Crystal record: CoNi2Mn (P2/m)

This crystal was built from CoNi2Cu (P2/m; itself made from Ni by substitution) by replacing Cu by Mn.

The geometry is from PBEsol (Quantum ESPRESSO, 45 Ry cutoff) under symmetry constraints. Single-point runs followed with r2SCAN (VASP) and optB88-vdW (VASP). Values from the machine-learned potential SevenNet-l3i5 follow a separate relaxation.

Computing times, on virtual CPUs of a shared server
Method | k-points | One run
PBEsol (Quantum ESPRESSO) | 10×17×10 | 2.7 min on 16 CPUs
optB88-vdW (VASP) | 10×17×10 | not given
r2SCAN (VASP) | 10×17×10 | not given
SevenNet-l3i5 | n/a | under 1 s on 1 CPU
One run is the wall time to compute the 4-atom cell from scratch, at fixed geometry with those k-points, plus any analysis of its bands, orbitals and charges, which differs between methods.

The density of states is a broadened average over interpolated bands, and can be 20% or more from the value at the Fermi level itself. The formation energy's elemental references include antiferromagnetic fcc Mn. The Fermi velocity is from interpolated bands, which at times puts it 10 to 20% too low. The spins were started parallel, and another order may lie lower.

Monoclinic, P2/m (No. 10), with a = 4.218 Å, b = 2.493 Å, c = 4.272 Å, β = 108.1°
Co 1a (0, 0, 0)
Ni 1f (0, 1/2, 1/2), 1g (1/2, 0, 1/2)
Mn 1e (1/2, 1/2, 0)

Property | PBEsol | SevenNet-l3i5 | r2SCAN | optB88-vdW
Formation energy (eV/atom) | 0.044 | 0.022 | n/a | n/a
Spin moment per atom (μB) | 1.30 | n/a | 1.60 | 1.19
Volume per atom (Å³) | 10.67 | 11.06 | n/a | n/a
Bulk modulus (GPa) | n/a | 150 | n/a | n/a
Density of states at E_F (states/eV per atom) | 1.23 | n/a | 0.85 | 1.36
Mean Fermi velocity (10⁵ m/s) | 2.5 | n/a | 3.1 | 2.4

It has no band gap in PBEsol, and the states at the Fermi level are mainly Ni d, Mn d and Co d. Local-orbital LDA in the program SIESTA disagrees on the spin moment per atom, giving 0.71 μB.

At 0 K, SevenNet-l3i5 finds no imaginary vibration in a supercell of 64 atoms. In PBEsol it is unstable against its elements.